Computed properties of In2SnSe (Pmn21)

This crystal was built from In2SnSe (I-42d) by rearranging the Se and Sn atoms into a pattern of space group Pmn21.

Method
The geometry is from r2SCAN (VASP, 450 eV cutoff) under symmetry constraints. Values from PBEsol (VASP) and the machine-learned potential PET-OMAD-S follow a separate relaxation.

Computing times, on virtual CPUs of a shared Intel Xeon server
Method | k-points | One run
r2SCAN (VASP) | 8×4×6 | not given
r2SCAN (GPAW) | 8×4×6 | 6.5 min on 8 CPUs
PBEsol (VASP) | 8×4×6 | not given
v2-sregTM (VASP) | 8×4×6 | not given
HSE06 (VASP) | 8×4×6 | not given
PET-OMAD-S | n/a | under 1 s on 1 CPU
One run is the wall time to compute the 8-atom cell from scratch, at fixed geometry with those k-points, plus any analysis of its bands, orbitals and charges, which differs between methods. HSE06 (VASP) takes its exact exchange from every second k-point along each axis.

The density of states is a broadened average over interpolated bands, and can be 20% or more from the value at the Fermi level itself.

Properties
Property | r2SCAN | PBEsol | PET-OMAD-S
Formation energy (eV/atom) | −0.281 | −0.154 | −0.156
Volume per atom (Å³) | 33.21 | 32.50 | 32.25
Density of states at E_F (states/eV per atom) | 0.10 | 0.12 | n/a

It has no band gap in r2SCAN. It has none in HSE06 either.

Stability
At 0 K, PET-OMAD-S finds a vibration that is very soft or unstable.

Structure
The crystal is orthorhombic (Pmn21). Its primitive cell in extended XYZ format, in Å:
8
Lattice="3.3144 -3.3144 0 6.41 6.41 0 0 0 6.2524" pbc="T T T"
Se 3.124 -0.19 3.071
Se 0.135 0.135 6.198
Sn 6.404 3.09 3.24
Sn 3.266 3.266 0.114
In 1.725 1.725 4.597
In 4.893 4.893 4.723
In 4.777 1.462 1.597
In 7.945 4.631 1.47